Relaxed structures: MgIr2In

One point defect at a time was put into MgIr2In: In vacancy; Mg-on-In antisite. The perfect cell has 32 atoms. Its lattice was held, and the atoms relaxed.

MgIr2In (Fm-3m), relaxed in BEEF-vdW (VASP):
{"group": "Fm-3m", "cell": {"a": 6.401}, "sites": [["In", "4b", 0, 0, 0.5], ["Ir", "8c", 0.25, 0.25, 0.25], ["Mg", "4a", 0, 0, 0]]}

A neutral In vacancy in MgIr2In (Fm-3m), 32-atom cell, relaxed in r2SCAN (our DFT code):
{"group": "Fm-3m", "cell": {"a": 12.629}, "sites": [["In", "4a", 0, 0, 0], ["In", "24d", 0, 0.25, 0.25], ["Ir", "32f", 0.1202, 0.1202, 0.3798], ["Ir", "32f", 0.1242, 0.1242, 0.1242], ["Mg", "8c", 0.25, 0.25, 0.25], ["Mg", "24e", 0, 0, 0.252]]}

A neutral In vacancy in MgIr2In (Fm-3m), 32-atom cell, relaxed in PBEsol (our DFT code):
{"group": "Fm-3m", "cell": {"a": 12.587}, "sites": [["In", "4a", 0, 0, 0], ["In", "24d", 0, 0.25, 0.25], ["Ir", "32f", 0.1196, 0.1196, 0.3804], ["Ir", "32f", 0.1243, 0.1243, 0.1243], ["Mg", "8c", 0.25, 0.25, 0.25], ["Mg", "24e", 0, 0, 0.2513]]}

A neutral In vacancy in MgIr2In (Fm-3m), 32-atom cell, relaxed in BEEF-vdW (VASP):
{"group": "Fm-3m", "cell": {"a": 12.801}, "sites": [["In", "4a", 0, 0, 0], ["In", "24d", 0, 0.25, 0.25], ["Ir", "32f", 0.1201, 0.1201, 0.3799], ["Ir", "32f", 0.1243, 0.1243, 0.1243], ["Mg", "8c", 0.25, 0.25, 0.25], ["Mg", "24e", 0, 0, 0.2517]]}

A neutral In vacancy in MgIr2In (Fm-3m), 32-atom cell, relaxed in r2SCAN+SOC (our DFT code):
{"group": "Fm-3m", "cell": {"a": 12.631}, "sites": [["In", "4a", 0, 0, 0], ["In", "24d", 0, 0.25, 0.25], ["Ir", "32f", 0.12, 0.12, 0.38], ["Ir", "32f", 0.1243, 0.1243, 0.1243], ["Mg", "8c", 0.25, 0.25, 0.25], ["Mg", "24e", 0, 0, 0.2515]]}

A neutral Mg-on-In antisite in MgIr2In (Fm-3m), 32-atom cell, relaxed in r2SCAN (our DFT code):
{"group": "Fm-3m", "cell": {"a": 12.629}, "sites": [["In", "4a", 0, 0, 0], ["In", "24d", 0, 0.25, 0.25], ["Ir", "32f", 0.124, 0.124, 0.376], ["Ir", "32f", 0.1247, 0.1247, 0.1247], ["Mg", "4b", 0, 0, 0.5], ["Mg", "8c", 0.25, 0.25, 0.25], ["Mg", "24e", 0, 0, 0.2517]]}

A neutral Mg-on-In antisite in MgIr2In (Fm-3m), 32-atom cell, relaxed in PBEsol (our DFT code):
{"group": "Fm-3m", "cell": {"a": 12.587}, "sites": [["In", "4a", 0, 0, 0], ["In", "24d", 0, 0.25, 0.25], ["Ir", "32f", 0.1241, 0.1241, 0.3759], ["Ir", "32f", 0.1247, 0.1247, 0.1247], ["Mg", "4b", 0, 0, 0.5], ["Mg", "8c", 0.25, 0.25, 0.25], ["Mg", "24e", 0, 0, 0.2517]]}

A neutral Mg-on-In antisite in MgIr2In (Fm-3m), 32-atom cell, relaxed in BEEF-vdW (VASP):
{"group": "Fm-3m", "cell": {"a": 12.801}, "sites": [["In", "4a", 0, 0, 0], ["In", "24d", 0, 0.25, 0.25], ["Ir", "32f", 0.1239, 0.1239, 0.3761], ["Ir", "32f", 0.1247, 0.1247, 0.1247], ["Mg", "4b", 0, 0, 0.5], ["Mg", "8c", 0.25, 0.25, 0.25], ["Mg", "24e", 0, 0, 0.2516]]}

A neutral Mg-on-In antisite in MgIr2In (Fm-3m), 32-atom cell, relaxed in r2SCAN+SOC (our DFT code):
{"group": "Fm-3m", "cell": {"a": 12.631}, "sites": [["In", "4a", 0, 0, 0], ["In", "24d", 0, 0.25, 0.25], ["Ir", "32f", 0.124, 0.124, 0.376], ["Ir", "32f", 0.1247, 0.1247, 0.1247], ["Mg", "4b", 0, 0, 0.5], ["Mg", "8c", 0.25, 0.25, 0.25], ["Mg", "24e", 0, 0, 0.2517]]}
